Relaxed structures: AlGaN2

In AlGaN2, every Ga atom was replaced by Sc or In. Each began in the structure of AlGaN2, and the atoms and the lattice relaxed within its symmetry.

ScAlN2 (P3m1), held on the lattice of AlGaN2, relaxed in PBE:
{"group": "P3m1", "cell": {"a": 3.172, "c": 5.143}, "sites": [["Al", "1c", "2/3", "1/3", 0.0015], ["N", "1a", 0, 0, 0.9026], ["N", "1c", "2/3", "1/3", 0.359], ["Sc", "1a", 0, 0, 0.4969]]}
